Relaxed structures: Sn2STe

Films of Sn2STe with (11-20) faces were cut to different thicknesses. Each has the bulk's composition, and bare surfaces. Indices refer to the conventional cell of the ordered crystal (R-3m). On the cubic axes of the simpler crystal in which S and Te aren't told apart, (11-20) is of the type {110}. The in-plane lattice was held at the bulk's, and all atoms relaxed.

Sn2STe (R-3m), relaxed in PBE (VASP):
{"group": "R-3m", "cell": {"a": 4.331, "c": 21.09}, "sites": [["S", "3a", 0, 0, 0], ["Sn", "6c", 0, 0, 0.259], ["Te", "3b", 0, 0, 0.5]]}

The (11-20) surface of Sn2STe (R-3m), 8.5 Å film, relaxed in PBE (VASP):
16
Lattice="7.4602 0.0121 0 -2.5266 7.0645 0 0 0 19.3868" pbc="T T F"
Te 3.73 0.006 6.279
Sn 1.027 1.782 6.382
Sn 3.906 5.295 6.382
S -1.263 3.532 6.685
S 0 0 8.057
Sn 5.088 1.73 8.312
Sn -0.155 5.347 8.312
Te 2.467 3.538 8.364
Te 3.73 0.006 11.023
Sn 1.108 1.815 11.074
Sn 3.825 5.262 11.074
S -1.263 3.532 11.33
S 0 0 12.702
Sn 5.17 1.763 13.005
Sn -0.236 5.314 13.005
Te 2.467 3.538 13.108
